Relaxed structures: LaB12

Films of LaB12 with (001) faces were cut to different thicknesses. Each has the bulk's composition, and bare surfaces. The in-plane lattice was held at the bulk's, and all atoms relaxed.

LaB12 (Fm-3m), relaxed in PBE (GPAW):
{"group": "Fm-3m", "cell": {"a": 7.621}, "sites": [["B", "48i", 0, 0.168, 0.332], ["La", "4a", 0, 0, 0]]}

LaB12 (Fm-3m), relaxed in PBE+D3 (CP2K):
{"group": "Fm-3m", "cell": {"a": 7.601}, "sites": [["B", "48i", 0, 0.168, 0.332], ["La", "4a", 0, 0, 0]]}

The (001) surface of LaB12 (Fm-3m), 3.8 Å film, relaxed in PBE (GPAW):
13
Lattice="5.3885 0 0 0 5.3885 0 0 0 15.5617" pbc="T T F"
B 0.856 0.856 6.774
B 4.532 0.856 6.774
B 0.856 4.532 6.774
B 4.532 4.532 6.774
B 1.912 0 7.781
B 3.477 0 7.781
B 0 1.912 7.781
La 2.694 2.694 7.781
B 0 3.477 7.781
B 0.856 0.856 8.787
B 4.532 0.856 8.787
B 0.856 4.532 8.787
B 4.532 4.532 8.787

The (001) surface of LaB12 (Fm-3m), 3.8 Å film, relaxed in PBE+D3 (CP2K):
13
Lattice="5.3745 0 0 0 5.3745 0 0 0 15.5617" pbc="T T F"
B 0.854 0.854 6.767
B 4.52 0.854 6.767
B 0.854 4.52 6.767
B 4.52 4.52 6.767
B 1.904 0 7.781
B 3.471 0 7.781
B 0 1.904 7.781
La 2.687 2.687 7.781
B 0 3.471 7.781
B 0.854 0.854 8.795
B 4.52 0.854 8.795
B 0.854 4.52 8.795
B 4.52 4.52 8.795

The (001) surface of LaB12 (Fm-3m), 7.6 Å film, relaxed in PBE (GPAW):
26
Lattice="5.3885 0 0 0 5.3885 0 0 0 19.3739" pbc="T T F"
B 0.821 0.821 6.759
B 4.567 0.821 6.759
B 0.821 4.567 6.759
B 4.567 4.567 6.759
La 2.694 2.694 7.691
B 1.861 0 7.845
B 3.528 0 7.845
B 0 1.861 7.845
B 0 3.528 7.845
B 0.894 0.894 9.12
B 4.495 0.894 9.12
B 0.894 4.495 9.12
B 4.495 4.495 9.12
B 1.801 1.801 10.254
B 3.588 1.801 10.254
B 1.801 3.588 10.254
B 3.588 3.588 10.254
B 2.694 0.834 11.529
B 0.834 2.694 11.529
B 4.555 2.694 11.529
B 2.694 4.555 11.529
La 0 0 11.683
B 1.873 1.873 12.614
B 3.515 1.873 12.614
B 1.873 3.515 12.614
B 3.515 3.515 12.614

The (001) surface of LaB12 (Fm-3m), 7.6 Å film, relaxed in PBE+D3 (CP2K):
26
Lattice="5.3745 0 0 0 5.3745 0 0 0 19.3739" pbc="T T F"
B 0.82 0.82 6.752
B 4.555 0.82 6.752
B 0.82 4.555 6.752
B 4.555 4.555 6.752
La 2.687 2.687 7.696
B 1.853 0 7.845
B 3.522 0 7.845
B 0 1.853 7.845
B 0 3.522 7.845
B 0.891 0.891 9.12
B 4.483 0.891 9.12
B 0.891 4.483 9.12
B 4.483 4.483 9.12
B 1.796 1.796 10.253
B 3.578 1.796 10.253
B 1.796 3.578 10.253
B 3.578 3.578 10.253
B 2.687 0.835 11.529
B 0.835 2.687 11.529
B 4.54 2.687 11.529
B 2.687 4.54 11.529
La 0 0 11.678
B 1.867 1.867 12.622
B 3.507 1.867 12.622
B 1.867 3.507 12.622
B 3.507 3.507 12.622

The (001) surface of LaB12 (Fm-3m), 11.4 Å film, relaxed in PBE (GPAW):
39
Lattice="5.3885 0 0 0 5.3885 0 0 0 23.186" pbc="T T F"
B 0.82 0.82 6.737
B 4.568 0.82 6.737
B 0.82 4.568 6.737
B 4.568 4.568 6.737
La 2.694 2.694 7.739
B 1.86 0 7.835
B 3.529 0 7.835
B 0 1.86 7.835
B 0 3.529 7.835
B 0.904 0.904 9.098
B 4.485 0.904 9.098
B 0.904 4.485 9.098
B 4.485 4.485 9.098
B 1.797 1.797 10.301
B 3.592 1.797 10.301
B 1.797 3.592 10.301
B 3.592 3.592 10.301
La 0 0 11.593
B 2.694 0.878 11.593
B 0.878 2.694 11.593
B 4.51 2.694 11.593
B 2.694 4.51 11.593
B 1.797 1.797 12.885
B 3.592 1.797 12.885
B 1.797 3.592 12.885
B 3.592 3.592 12.885
B 0.904 0.904 14.088
B 4.485 0.904 14.088
B 0.904 4.485 14.088
B 4.485 4.485 14.088
B 1.86 0 15.351
B 3.529 0 15.351
B 0 1.86 15.351
La 2.694 2.694 15.447
B 0 3.529 15.351
B 0.82 0.82 16.449
B 4.568 0.82 16.449
B 0.82 4.568 16.449
B 4.568 4.568 16.449

The (001) surface of LaB12 (Fm-3m), 11.4 Å film, relaxed in PBE+D3 (CP2K):
39
Lattice="5.3745 0 0 0 5.3745 0 0 0 23.186" pbc="T T F"
B 0.818 0.818 6.742
B 4.556 0.818 6.742
B 0.818 4.556 6.742
B 4.556 4.556 6.742
B 1.852 0 7.844
B 3.522 0 7.844
B 0 1.852 7.844
La 2.687 2.687 7.753
B 0 3.522 7.844
B 0.901 0.901 9.106
B 4.474 0.901 9.106
B 0.901 4.474 9.106
B 4.474 4.474 9.106
B 1.792 1.792 10.306
B 3.582 1.792 10.306
B 1.792 3.582 10.306
B 3.582 3.582 10.306
La 0 0 11.593
B 2.687 0.876 11.593
B 0.876 2.687 11.593
B 4.499 2.687 11.593
B 2.687 4.499 11.593
B 1.792 1.792 12.88
B 3.582 1.792 12.88
B 1.792 3.582 12.88
B 3.582 3.582 12.88
B 0.901 0.901 14.08
B 4.474 0.901 14.08
B 0.901 4.474 14.08
B 4.474 4.474 14.08
B 1.852 0 15.342
B 3.522 0 15.342
B 0 1.852 15.342
B 0 3.522 15.342
La 2.687 2.687 15.433
B 0.818 0.818 16.444
B 4.556 0.818 16.444
B 0.818 4.556 16.444
B 4.556 4.556 16.444
